Relaxed structures: YPdBi

In YPdBi, every Bi atom was replaced by Ge, Cd or In. Each began in the structure of YPdBi, and the atoms and the lattice relaxed within its symmetry.

YPdBi (F-43m), relaxed in PBE (VASP):
{"group": "F-43m", "cell": {"a": 6.73}, "sites": [["Bi", "4a", 0, 0, 0], ["Pd", "4c", 0.25, 0.25, 0.25], ["Y", "4b", 0, 0, 0.5]]}

YPdGe (F-43m), relaxed in LDA (GPAW):
{"group": "F-43m", "cell": {"a": 6.276}, "sites": [["Ge", "4a", 0, 0, 0], ["Pd", "4c", 0.25, 0.25, 0.25], ["Y", "4b", 0, 0, 0.5]]}

YPdGe (F-43m), relaxed in r2SCAN (VASP):
{"group": "F-43m", "cell": {"a": 6.394}, "sites": [["Ge", "4a", 0, 0, 0], ["Pd", "4c", 0.25, 0.25, 0.25], ["Y", "4b", 0, 0, 0.5]]}

YPdCd (F-43m), relaxed in LDA (GPAW):
{"group": "F-43m", "cell": {"a": 6.477}, "sites": [["Cd", "4a", 0, 0, 0], ["Pd", "4c", 0.25, 0.25, 0.25], ["Y", "4b", 0, 0, 0.5]]}

YPdCd (F-43m), relaxed in r2SCAN (VASP):
{"group": "F-43m", "cell": {"a": 6.631}, "sites": [["Cd", "4a", 0, 0, 0], ["Pd", "4c", 0.25, 0.25, 0.25], ["Y", "4b", 0, 0, 0.5]]}

YPdIn (F-43m), relaxed in LDA (GPAW):
{"group": "F-43m", "cell": {"a": 6.503}, "sites": [["In", "4a", 0, 0, 0], ["Pd", "4c", 0.25, 0.25, 0.25], ["Y", "4b", 0, 0, 0.5]]}

YPdIn (F-43m), relaxed in r2SCAN (VASP):
{"group": "F-43m", "cell": {"a": 6.649}, "sites": [["In", "4a", 0, 0, 0], ["Pd", "4c", 0.25, 0.25, 0.25], ["Y", "4b", 0, 0, 0.5]]}
